Relaxed structures: Sc5Si2Sb

In Sc5Si2Sb, one Sc atom in 20 (9-fold site) was replaced by Ti, Nb or Hf. All runs used one cell of 32 atoms, in which the atoms and the lattice relaxed.

Sc5Si2Sb (Fmmm), relaxed in r2SCAN:
{"group": "Fmmm", "cell": {"a": 10.234, "b": 10.246, "c": 12.683}, "sites": [["Sb", "8f", 0.25, 0.25, 0.25], ["Sc", "8e", 0.25, 0.25, 0], ["Sc", "16m", 0, 0.1582, 0.1407], ["Sc", "16n", 0.1589, 0, 0.3597], ["Si", "8g", 0.1389, 0, 0], ["Si", "8h", 0, 0.1395, 0.5]]}

Sc5Si2Sb (Fmmm), relaxed in PBEsol:
{"group": "Fmmm", "cell": {"a": 10.1, "b": 10.101, "c": 12.601}, "sites": [["Sb", "8f", 0.25, 0.25, 0.25], ["Sc", "8e", 0.25, 0.25, 0], ["Sc", "16m", 0, 0.1615, 0.1414], ["Sc", "16n", 0.1618, 0, 0.3589], ["Si", "8g", 0.1342, 0, 0], ["Si", "8h", 0, 0.1345, 0.5]]}

Ti substituting for Sc (9-fold site) in Sc5Si2Sb (Fmmm), 1 in 20, spin-polarized, relaxed in r2SCAN:
32
Lattice="-3.5534 3.5752 -6.4541 3.5752 -3.5534 -6.4541 -7.1467 -7.1467 0.0252" pbc="T T T"
Sc -7.122 -7.118 -12.877
Sc -4.737 -5.955 -11.064
Sc -2.377 -1.167 -11.092
Sb -7.131 -7.127 -9.652
Sb -3.592 -3.543 -9.694
Sc -2.392 -5.957 -8.278
Sc -1.178 -2.385 -8.265
Sc -4.76 -1.195 -8.291
Sc -2.388 1.177 -8.273
Sc -4.732 -8.297 -8.232
Sc -5.94 -4.742 -8.241
Si -2.638 -0.931 -6.456
Si -4.495 0.926 -6.456
Si -2.627 -8.032 -6.407
Sc -7.129 -7.133 -6.423
Sc -0.023 -7.115 -6.416
Si -4.468 -6.191 -6.407
Si -8.069 -4.505 -6.435
Si -0.946 -4.51 -6.448
Sc -3.551 -3.587 -6.416
Si -6.193 -2.629 -6.43
Si 0.947 -2.617 -6.442
Ti -2.355 -5.919 -4.712
Sc -4.718 -8.282 -4.597
Sc -5.966 -4.748 -4.61
Sc -1.178 -2.388 -4.638
Sc -4.736 -1.172 -4.612
Sc -2.383 1.181 -4.634
Sb -7.138 -7.142 -3.198
Sb -3.554 -3.603 -3.24
Sc -4.753 -5.95 -1.787
Sc -2.396 -1.189 -1.811

Ti substituting for Sc (9-fold site) in Sc5Si2Sb (Fmmm), 1 in 20, spin-polarized, relaxed in PBEsol:
32
Lattice="-3.5274 3.5499 -6.3407 3.5499 -3.5274 -6.3407 -7.0943 -7.0943 0.0257" pbc="T T T"
Sc -7.069 -7.065 -12.648
Sc -4.696 -5.909 -10.865
Sc -2.373 -1.153 -10.892
Sb -3.579 -3.509 -9.53
Sb 0.015 0.018 -9.505
Sc -4.69 -8.229 -8.092
Sc -2.383 -5.921 -8.143
Sc -5.908 -4.693 -8.101
Sc -1.162 -2.377 -8.125
Sc -4.718 -1.18 -8.143
Sc -2.375 1.163 -8.13
Si -2.599 -7.971 -6.288
Sc -7.076 -7.081 -6.307
Sc -0.014 -7.066 -6.317
Si -4.432 -6.138 -6.288
Si -8.015 -4.476 -6.317
Si -0.949 -4.488 -6.327
Sc -3.528 -3.553 -6.317
Si -6.141 -2.603 -6.309
Si 0.946 -2.593 -6.327
Si -2.611 -0.928 -6.339
Si -4.466 0.927 -6.339
Ti -2.343 -5.881 -4.635
Sc -1.165 -2.384 -4.552
Sc -4.673 -8.212 -4.506
Sc -5.92 -4.708 -4.524
Sc -4.692 -1.153 -4.52
Sc -2.374 1.165 -4.548
Sb -3.52 -3.591 -3.189
Sb 0.007 0.003 -3.164
Sc -4.704 -5.919 -1.761
Sc -2.388 -1.173 -1.784

Ti substituting for Sc (9-fold site) in Sc5Si2Sb (Fmmm), 1 in 20, spin-polarized, relaxed in HSE03:
32
Lattice="-3.5611 3.581 -6.4063 3.581 -3.5611 -6.4063 -7.1758 -7.1758 0.0228" pbc="T T T"
Sc -4.741 -5.996 -10.983
Sc -2.406 -1.155 -11.012
Sb -7.161 -7.157 -9.584
Sb -3.602 -3.562 -9.618
Sc -4.729 -8.3 -8.185
Sc -2.433 -6.004 -8.231
Sc -5.984 -4.737 -8.19
Sc -1.165 -2.416 -8.2
Sc -4.754 -1.183 -8.242
Sc -2.419 1.152 -8.225
Sc -3.592 -10.732 -6.382
Si -2.617 -8.09 -6.366
Sc -7.161 -7.163 -6.382
Sc -0.037 -7.133 -6.36
Si -4.519 -6.188 -6.366
Si -8.133 -4.562 -6.39
Si -0.992 -4.563 -6.402
Sc -3.562 -3.608 -6.36
Si -6.181 -2.61 -6.383
Si 0.984 -2.587 -6.396
Si -2.621 -0.964 -6.409
Si -4.535 0.95 -6.409
Sc -4.714 -8.285 -4.558
Ti -2.403 -5.974 -4.648
Sc -6.006 -4.751 -4.577
Sc -1.165 -2.416 -4.605
Sc -4.727 -1.156 -4.57
Sc -2.416 1.156 -4.59
Sb -7.167 -7.171 -3.178
Sb -3.572 -3.612 -3.212
Sc -4.747 -5.994 -1.783
Sc -2.426 -1.175 -1.793

Ti substituting for Sc (9-fold site) in Sc5Si2Sb (Fmmm), 1 in 20, spin-polarized, relaxed in HSE06:
32
Lattice="-3.563 3.5821 -6.3989 3.5821 -3.563 -6.3989 -7.1725 -7.1725 0.0219" pbc="T T T"
Sc -4.736 -6.001 -10.966
Sc -2.409 -1.15 -10.995
Sb -7.159 -7.155 -9.574
Sb -3.6 -3.561 -9.606
Sc -4.724 -8.297 -8.176
Sc -2.432 -6.004 -8.223
Sc -5.987 -4.731 -8.188
Sc -1.16 -2.421 -8.194
Sc -4.751 -1.178 -8.231
Sc -2.42 1.152 -8.215
Si -2.606 -8.098 -6.36
Sc -7.158 -7.16 -6.378
Si -4.525 -6.179 -6.36
Si -8.134 -4.562 -6.383
Si -0.994 -4.567 -6.397
Si -6.178 -2.606 -6.377
Si 0.989 -2.584 -6.39
Si -2.612 -0.971 -6.401
Si -4.544 0.96 -6.401
Sc -0.036 -7.131 -6.349
Sc -3.559 -3.609 -6.349
Sc -4.71 -8.282 -4.555
Ti -2.404 -5.976 -4.638
Sc -6.01 -4.745 -4.567
Sc -1.159 -2.418 -4.596
Sc -4.726 -1.153 -4.569
Sc -2.417 1.156 -4.584
Sb -7.164 -7.169 -3.176
Sb -3.57 -3.61 -3.207
Sc -4.741 -5.997 -1.79
Sc -2.43 -1.169 -1.795
Sc -7.169 -7.167 0.021

Nb substituting for Sc (9-fold site) in Sc5Si2Sb (Fmmm), 1 in 20, relaxed in r2SCAN:
32
Lattice="-3.5706 3.5777 -6.3575 3.5777 -3.5706 -6.3575 -7.2121 -7.2121 0.008" pbc="T T T"
Sc -7.2 -7.196 -12.693
Sc -2.464 -1.186 -10.953
Sc -4.79 -6.005 -10.926
Sb -3.646 -3.575 -9.558
Sb -0.001 0.005 -9.533
Sc -2.485 -6.059 -8.208
Sc -4.771 -1.197 -8.197
Sc -2.441 1.133 -8.159
Sc -4.747 -8.321 -8.149
Sc -6.028 -4.739 -8.138
Sc -1.181 -2.442 -8.115
Si -1.05 -4.624 -6.358
Si -2.639 -0.971 -6.353
Si -4.545 0.936 -6.353
Si -2.658 -8.097 -6.336
Sc -7.199 -7.204 -6.336
Sc -0.064 -7.159 -6.326
Si -4.523 -6.232 -6.336
Si -8.178 -4.604 -6.346
Sc -3.585 -3.638 -6.326
Si -6.201 -2.627 -6.324
Si 0.996 -2.578 -6.341
Nb -2.458 -6.032 -4.617
Sc -6.009 -4.794 -4.569
Sc -1.189 -2.467 -4.596
Sc -2.443 1.131 -4.557
Sc -4.709 -8.283 -4.521
Sc -4.728 -1.154 -4.531
Sb -3.579 -3.65 -3.201
Sb 0.002 -0.004 -3.175
Sc -4.743 -6.031 -1.781
Sc -2.445 -1.184 -1.758

Nb substituting for Sc (9-fold site) in Sc5Si2Sb (Fmmm), 1 in 20, relaxed in PBEsol:
32
Lattice="-3.5335 3.545 -6.3039 3.545 -3.5335 -6.3039 -7.1122 -7.1122 0.013" pbc="T T T"
Sc -7.095 -7.091 -12.584
Sc -4.726 -5.914 -10.813
Sc -2.411 -1.169 -10.839
Sb -3.598 -3.517 -9.478
Sb 0.002 0.009 -9.451
Sc -4.695 -8.235 -8.071
Sc -2.417 -5.956 -8.131
Sc -5.943 -4.679 -8.084
Sc -1.171 -2.393 -8.068
Sc -4.724 -1.185 -8.115
Sc -2.391 1.148 -8.087
Si -2.616 -7.991 -6.277
Sc -7.097 -7.1 -6.28
Sc -0.042 -7.075 -6.278
Si -4.452 -6.155 -6.277
Si -8.044 -4.505 -6.283
Si -0.987 -4.526 -6.301
Sc -3.536 -3.581 -6.278
Si -6.147 -2.607 -6.264
Si 0.955 -2.584 -6.289
Si -2.617 -0.94 -6.298
Si -4.48 0.922 -6.298
Nb -2.393 -5.932 -4.585
Sc -4.662 -8.202 -4.482
Sc -5.92 -4.732 -4.509
Sc -1.175 -2.417 -4.535
Sc -4.687 -1.148 -4.485
Sc -2.394 1.145 -4.514
Sb -3.522 -3.604 -3.174
Sb 0.004 -0.004 -3.148
Sc -4.684 -5.949 -1.78
Sc -2.399 -1.177 -1.765

Nb substituting for Sc (9-fold site) in Sc5Si2Sb (Fmmm), 1 in 20, relaxed in HSE03:
32
Lattice="-3.5719 3.5762 -6.3318 3.5762 -3.5719 -6.3318 -7.2358 -7.2358 0.0049" pbc="T T T"
Sc -7.227 -7.222 -12.647
Sc -4.798 -6.043 -10.884
Sc -2.494 -1.184 -10.917
Sb -3.666 -3.591 -9.525
Sb -0.002 0.003 -9.496
Sc -2.526 -6.1 -8.192
Sc -4.771 -1.197 -8.18
Sc -4.745 -8.319 -8.131
Sc -6.051 -4.738 -8.1
Sc -1.177 -2.466 -8.078
Sc -2.469 1.105 -8.144
Si -2.658 -8.124 -6.309
Sc -7.224 -7.229 -6.316
Sc -0.077 -7.17 -6.3
Si -4.55 -6.232 -6.309
Si -8.231 -4.657 -6.33
Si -1.097 -4.671 -6.339
Sc -3.596 -3.651 -6.3
Si -6.185 -2.61 -6.295
Si 1.023 -2.551 -6.314
Si -2.63 -0.994 -6.329
Si -4.568 0.944 -6.329
Nb -2.489 -6.063 -4.577
Sc -6.045 -4.8 -4.552
Sc -1.187 -2.496 -4.585
Sc -4.704 -8.278 -4.495
Sc -4.715 -1.141 -4.497
Sc -2.465 1.109 -4.528
Sb -3.594 -3.669 -3.193
Sb 0 -0.004 -3.164
Sc -4.74 -6.053 -1.769
Sc -2.469 -1.179 -1.746

Nb substituting for Sc (9-fold site) in Sc5Si2Sb (Fmmm), 1 in 20, relaxed in HSE06:
32
Lattice="-3.5727 3.5735 -6.319 3.5735 -3.5727 -6.319 -7.2422 -7.2422 0.0008" pbc="T T T"
Sc -7.237 -7.231 -12.627
Sc -4.805 -6.057 -10.863
Sc -2.506 -1.19 -10.902
Sb -3.672 -3.599 -9.507
Sb -0.005 -0.002 -9.478
Sc -2.543 -6.116 -8.186
Sc -4.774 -1.201 -8.171
Sc -4.744 -8.317 -8.123
Sc -6.058 -4.736 -8.084
Sc -1.178 -2.474 -8.061
Sc -2.477 1.096 -8.134
Si -2.662 -8.131 -6.297
Sc -7.232 -7.238 -6.308
Sc -0.083 -7.173 -6.286
Si -4.558 -6.235 -6.297
Si -8.246 -4.673 -6.323
Si -1.113 -4.686 -6.333
Sc -3.6 -3.656 -6.286
Si -6.181 -2.608 -6.28
Si 1.028 -2.545 -6.303
Si -2.632 -0.997 -6.321
Si -4.57 0.941 -6.321
Nb -2.499 -6.072 -4.559
Sc -1.19 -2.506 -4.583
Sc -4.703 -8.276 -4.486
Sc -6.057 -4.805 -4.544
Sc -4.709 -1.136 -4.482
Sc -2.472 1.101 -4.515
Sb -3.599 -3.672 -3.188
Sb -0.002 -0.005 -3.159
Sc -4.737 -6.058 -1.765
Sc -2.475 -1.178 -1.742

Hf substituting for Sc (9-fold site) in Sc5Si2Sb (Fmmm), 1 in 20, relaxed in r2SCAN:
32
Lattice="-3.6041 3.5957 -6.3404 3.5957 -3.6041 -6.3404 -7.2407 -7.2407 -0.0095" pbc="T T T"
Sc -4.81 -6.055 -10.914
Sc -2.492 -1.178 -10.916
Sb -3.637 -3.61 -9.526
Sb -0.014 -0.011 -9.51
Sc -4.779 -8.379 -8.154
Sc -2.497 -6.096 -8.179
Sc -6.079 -4.763 -8.141
Sc -1.168 -2.471 -8.098
Sc -4.774 -1.174 -8.149
Sc -2.47 1.13 -8.123
Si -2.662 -8.188 -6.353
Si -4.588 -6.262 -6.353
Sc -3.642 -10.84 -6.347
Sc -7.24 -7.242 -6.347
Sc -0.037 -7.219 -6.339
Si -1.061 -4.661 -6.337
Si -8.231 -4.631 -6.348
Sc -3.619 -3.637 -6.339
Si -6.233 -2.633 -6.327
Si 1.009 -2.59 -6.331
Si -2.626 -1.002 -6.334
Si -4.601 0.974 -6.334
Sc -6.051 -4.806 -4.574
Sc -1.174 -2.488 -4.575
Sc -2.464 1.136 -4.558
Sc -4.749 -8.349 -4.53
Hf -2.507 -6.107 -4.543
Sc -4.755 -1.155 -4.549
Sb -3.605 -3.633 -3.185
Sb -0.007 -0.009 -3.169
Sc -4.759 -6.075 -1.801
Sc -2.467 -1.164 -1.758

Hf substituting for Sc (9-fold site) in Sc5Si2Sb (Fmmm), 1 in 20, relaxed in PBEsol:
32
Lattice="-3.5641 3.5577 -6.2963 3.5577 -3.5641 -6.2963 -7.135 -7.135 -0.0072" pbc="T T T"
Sc -4.747 -5.957 -10.821
Sc -2.432 -1.171 -10.821
Sb -3.584 -3.555 -9.457
Sb -0.011 -0.008 -9.443
Sc -4.727 -8.288 -8.092
Sc -2.424 -5.985 -8.112
Sc -5.986 -4.702 -8.101
Sc -1.164 -2.418 -8.06
Sc -4.728 -1.167 -8.091
Sc -2.415 1.146 -8.072
Si -2.625 -8.07 -6.312
Sc -7.135 -7.135 -6.303
Sc -0.021 -7.127 -6.296
Si -4.509 -6.186 -6.312
Si -0.993 -4.554 -6.288
Si -8.086 -4.525 -6.298
Sc -3.566 -3.582 -6.296
Si -6.179 -2.618 -6.283
Si 0.961 -2.6 -6.286
Si -2.617 -0.958 -6.29
Si -4.519 0.944 -6.29
Sc -4.697 -8.258 -4.502
Hf -2.443 -6.004 -4.516
Sc -5.953 -4.744 -4.525
Sc -1.168 -2.429 -4.525
Sc -4.716 -1.155 -4.51
Sc -2.412 1.149 -4.517
Sb -3.552 -3.58 -3.161
Sb -0.005 -0.007 -3.147
Sc -4.699 -5.983 -1.805
Sc -2.415 -1.161 -1.763
Sc -7.132 -7.132 -0.007

Hf substituting for Sc (9-fold site) in Sc5Si2Sb (Fmmm), 1 in 20, relaxed in HSE03:
32
Lattice="-3.6088 3.5975 -6.3207 3.5975 -3.6088 -6.3207 -7.2627 -7.2627 -0.0127" pbc="T T T"
Sc -4.814 -6.091 -10.883
Sc -2.521 -1.172 -10.884
Sb -3.649 -3.623 -9.497
Sb -0.017 -0.014 -9.482
Sc -2.534 -6.137 -8.167
Sc -4.78 -8.383 -8.141
Sc -6.106 -4.765 -8.111
Sc -1.159 -2.494 -8.075
Sc -4.77 -1.167 -8.131
Sc -2.496 1.107 -8.103
Sc -3.663 -10.866 -6.333
Si -2.661 -8.224 -6.334
Sc -7.263 -7.266 -6.333
Sc -0.046 -7.233 -6.32
Si -4.621 -6.264 -6.334
Si -8.282 -4.679 -6.335
Si -1.095 -4.699 -6.326
Sc -3.63 -3.649 -6.32
Si -6.219 -2.616 -6.306
Si 1.033 -2.57 -6.314
Si -2.609 -1.03 -6.316
Si -4.633 0.994 -6.316
Sc -6.085 -4.808 -4.563
Sc -1.167 -2.516 -4.564
Sc -4.752 -8.355 -4.513
Hf -2.534 -6.137 -4.511
Sc -4.743 -1.14 -4.529
Sc -2.487 1.116 -4.541
Sb -3.618 -3.643 -3.177
Sb -0.008 -0.011 -3.162
Sc -4.759 -6.101 -1.79
Sc -2.488 -1.153 -1.754

Hf substituting for Sc (9-fold site) in Sc5Si2Sb (Fmmm), 1 in 20, relaxed in HSE06:
32
Lattice="-3.6085 3.5946 -6.3088 3.5946 -3.6085 -6.3088 -7.2703 -7.2703 -0.0157" pbc="T T T"
Sc -4.821 -6.101 -10.863
Sc -2.532 -1.176 -10.868
Sb -3.653 -3.629 -9.481
Sb -0.02 -0.017 -9.466
Sc -2.552 -6.154 -8.162
Sc -4.783 -8.384 -8.135
Sc -6.115 -4.764 -8.096
Sc -1.16 -2.501 -8.059
Sc -4.771 -1.169 -8.122
Sc -2.503 1.098 -8.092
Sc -3.674 -10.874 -6.326
Si -2.668 -8.232 -6.324
Sc -7.272 -7.276 -6.326
Sc -0.053 -7.236 -6.308
Si -4.631 -6.269 -6.324
Si -8.295 -4.694 -6.327
Si -1.111 -4.713 -6.319
Sc -3.634 -3.654 -6.308
Si -6.215 -2.613 -6.291
Si 1.038 -2.564 -6.303
Si -2.608 -1.034 -6.305
Si -4.635 0.993 -6.305
Sc -6.094 -4.814 -4.555
Sc -1.169 -2.525 -4.559
Sc -4.752 -8.353 -4.504
Hf -2.548 -6.149 -4.496
Sc -4.736 -1.135 -4.512
Sc -2.492 1.109 -4.529
Sb -3.622 -3.646 -3.172
Sb -0.01 -0.013 -3.157
Sc -4.757 -6.108 -1.787
Sc -2.494 -1.153 -1.75
